Relaxed structures: YAu2Al2

In YAu2Al2, every Al atom was replaced by Mg or Ga. Each began in the structure of YAu2Al2, and the atoms and the lattice relaxed within its symmetry.

YAu2Al2 (I4/mmm), relaxed in LDA (GPAW):
{"group": "I4/mmm", "cell": {"a": 4.038, "c": 11.594}, "sites": [["Al", "4d", 0, 0.5, 0.25], ["Au", "4e", 0, 0, 0.3837], ["Y", "2a", 0, 0, 0]]}

YAu2Al2 (I4/mmm), relaxed in r2SCAN+SOC (our DFT code):
{"group": "I4/mmm", "cell": {"a": 4.112, "c": 11.535}, "sites": [["Al", "4d", 0, 0.5, 0.25], ["Au", "4e", 0, 0, 0.3821], ["Y", "2a", 0, 0, 0]]}

YAu2Al2 (I4/mmm), relaxed in MS-B86bl (VASP):
{"group": "I4/mmm", "cell": {"a": 4.126, "c": 11.567}, "sites": [["Al", "4d", 0, 0.5, 0.25], ["Au", "4e", 0, 0, 0.3827], ["Y", "2a", 0, 0, 0]]}

YAu2Al2 (I4/mmm), relaxed in HSE06 (our DFT code):
{"group": "I4/mmm", "cell": {"a": 4.161, "c": 11.414}, "sites": [["Al", "4d", 0, 0.5, 0.25], ["Au", "4e", 0, 0, 0.381], ["Y", "2a", 0, 0, 0]]}

YAu2Al2 (I4/mmm), relaxed in optB88-vdW (SIESTA):
{"group": "I4/mmm", "cell": {"a": 4.11, "c": 11.951}, "sites": [["Al", "4d", 0, 0.5, 0.25], ["Au", "4e", 0, 0, 0.3851], ["Y", "2a", 0, 0, 0]]}

YAu2Mg2 (I4/mmm), relaxed in LDA (GPAW):
{"group": "I4/mmm", "cell": {"a": 3.99, "c": 12.704}, "sites": [["Au", "4e", 0, 0, 0.3932], ["Mg", "4d", 0, 0.5, 0.25], ["Y", "2a", 0, 0, 0]]}

YAu2Mg2 (I4/mmm), relaxed in r2SCAN+SOC (our DFT code):
{"group": "I4/mmm", "cell": {"a": 4.082, "c": 12.703}, "sites": [["Au", "4e", 0, 0, 0.3927], ["Mg", "4d", 0, 0.5, 0.25], ["Y", "2a", 0, 0, 0]]}

YAu2Mg2 (I4/mmm), relaxed in MS-B86bl (VASP):
{"group": "I4/mmm", "cell": {"a": 4.109, "c": 12.778}, "sites": [["Au", "4e", 0, 0, 0.3937], ["Mg", "4d", 0, 0.5, 0.25], ["Y", "2a", 0, 0, 0]]}

YAu2Mg2 (I4/mmm), relaxed in HSE06 (our DFT code):
{"group": "I4/mmm", "cell": {"a": 4.068, "c": 12.986}, "sites": [["Au", "4e", 0, 0, 0.3936], ["Mg", "4d", 0, 0.5, 0.25], ["Y", "2a", 0, 0, 0]]}

YAu2Ga2 (I4/mmm), relaxed in LDA (GPAW):
{"group": "I4/mmm", "cell": {"a": 3.948, "c": 12.142}, "sites": [["Au", "4e", 0, 0, 0.3899], ["Ga", "4d", 0, 0.5, 0.25], ["Y", "2a", 0, 0, 0]]}

YAu2Ga2 (I4/mmm), relaxed in MS-B86bl (VASP):
{"group": "I4/mmm", "cell": {"a": 4.05, "c": 11.984}, "sites": [["Au", "4e", 0, 0, 0.388], ["Ga", "4d", 0, 0.5, 0.25], ["Y", "2a", 0, 0, 0]]}

YAu2Ga2 (I4/mmm), relaxed in HSE06 (our DFT code):
{"group": "I4/mmm", "cell": {"a": 3.992, "c": 12.433}, "sites": [["Au", "4e", 0, 0, 0.3907], ["Ga", "4d", 0, 0.5, 0.25], ["Y", "2a", 0, 0, 0]]}

YAu2Ga2 (I4/mmm), relaxed in optB88-vdW (SIESTA):
{"group": "I4/mmm", "cell": {"a": 4.017, "c": 12.693}, "sites": [["Au", "4e", 0, 0, 0.3931], ["Ga", "4d", 0, 0.5, 0.25], ["Y", "2a", 0, 0, 0]]}

YAu2Mg2 (I4/mmm), held on the lattice of YAu2Al2, relaxed in r2SCAN (our DFT code):
{"group": "I4/mmm", "cell": {"a": 4.12, "c": 11.571}, "sites": [["Au", "4e", 0, 0, 0.3876], ["Mg", "4d", 0, 0.5, 0.25], ["Y", "2a", 0, 0, 0]]}

YAu2Mg2 (I4/mmm), held on the lattice of YAu2Al2, relaxed in PBEsol (our DFT code):
{"group": "I4/mmm", "cell": {"a": 4.08, "c": 11.608}, "sites": [["Au", "4e", 0, 0, 0.3888], ["Mg", "4d", 0, 0.5, 0.25], ["Y", "2a", 0, 0, 0]]}

YAu2Mg2 (I4/mmm), held on the lattice of YAu2Al2, relaxed in LDA (GPAW):
{"group": "I4/mmm", "cell": {"a": 4.038, "c": 11.594}, "sites": [["Au", "4e", 0, 0, 0.3883], ["Mg", "4d", 0, 0.5, 0.25], ["Y", "2a", 0, 0, 0]]}

YAu2Mg2 (I4/mmm), held on the lattice of YAu2Al2, relaxed in r2SCAN+SOC (our DFT code):
{"group": "I4/mmm", "cell": {"a": 4.113, "c": 11.533}, "sites": [["Au", "4e", 0, 0, 0.3877], ["Mg", "4d", 0, 0.5, 0.25], ["Y", "2a", 0, 0, 0]]}

YAu2Mg2 (I4/mmm), held on the lattice of YAu2Al2, relaxed in MS-B86bl (VASP):
{"group": "I4/mmm", "cell": {"a": 4.127, "c": 11.566}, "sites": [["Au", "4e", 0, 0, 0.3886], ["Mg", "4d", 0, 0.5, 0.25], ["Y", "2a", 0, 0, 0]]}

YAu2Mg2 (I4/mmm), held on the lattice of YAu2Al2, relaxed in HSE06 (our DFT code):
{"group": "I4/mmm", "cell": {"a": 4.161, "c": 11.415}, "sites": [["Au", "4e", 0, 0, 0.3866], ["Mg", "4d", 0, 0.5, 0.25], ["Y", "2a", 0, 0, 0]]}

YAu2Mg2 (I4/mmm), held on the lattice of YAu2Al2, relaxed in optB88-vdW (SIESTA):
{"group": "I4/mmm", "cell": {"a": 4.11, "c": 11.953}, "sites": [["Au", "4e", 0, 0, 0.389], ["Mg", "4d", 0, 0.5, 0.25], ["Y", "2a", 0, 0, 0]]}
